Trigonal LaAlAs2O6 from first principles

LaAlAs2O6 was built from LaAlB2O6 (R-3) by replacing B by As.

How was it computed?
PBEsol: plane-wave DFT (VASP), gave the structure
HSE06: hybrid DFT (VASP), at the PBEsol geometry
MACE-MPA-0: machine-learned potential, relaxed for itself
r2SCAN: meta-GGA DFT (VASP), relaxed for itself

Computing times, on virtual CPUs of a shared AMD EPYC server
Method | k-points | One run
PBEsol (VASP) | 7×7×7 | 3.9 min on 1 CPU
r2SCAN (VASP) | 7×7×7 | 16 min on 2 CPUs
DD-RSH-CAM (VASP) | 4×4×4 | 11 min on 16 CPUs
HSE06 (VASP) | 3×3×3 | 11 min on 4 CPUs
HSE06+BSE (VASP) | 6×6×6 | 20 min on 16 CPUs
MACE-MPA-0 | n/a | under 1 s on 1 CPU
One run is the wall time to compute the 10-atom cell from scratch, at fixed geometry with those k-points, plus any analysis of its bands, orbitals and charges, which differs between methods. One run of DD-RSH-CAM (VASP) leaves out the run for its permittivity. Semilocal runs correct the energies, forces and stresses of HSE06 (VASP) for a coarse k-mesh, and a single run's time leaves them out. The time of a method with +BSE in its name includes its semilocal bands and screening, but not the run whose gap it borrows.

The HSE06 k-mesh is coarse, which can put its gap about 0.05 eV off.

Where are the atoms?
{"space_group": "R-3 (No. 148, hexagonal axes)", "abc_angstrom": [5.246, 5.246, 15.69], "angles": [90, 90, 120], "sites": [["As", "6c", 0, 0, 0.1927], ["O", "18f", 0.0087, 0.5773, 0.0895], ["Al", "3b", 0, 0, 0.5], ["La", "3a", 0, 0, 0]]}

La has 6 O at 2.64 Å; Al has 6 O at 1.95 Å; As has 3 O at 1.79 Å.

What does the calculation predict?
Property | Method and value
Band gap (eV) | PBEsol gives 2.99, HSE06 gives 4.36, r2SCAN gives 3.36
Formation energy (eV/atom) | PBEsol gives −2.231, MACE-MPA-0 gives −2.213, r2SCAN gives −2.379
Volume per atom (Å³) | PBEsol gives 12.46, MACE-MPA-0 gives 12.99, r2SCAN gives 12.57
Harmonic-mean electron mass (m_e) | PBEsol gives 2.905, HSE06 gives 1.031
Harmonic-mean hole mass (m_e) | PBEsol gives 1.93, HSE06 gives 1.84, r2SCAN gives 2.01

In PBEsol the gap is indirect; the valence edge is mainly O p; the conduction edge is mainly La f.

What is known of its stability?
At 0 K, MACE-MPA-0 finds it unstable against strain.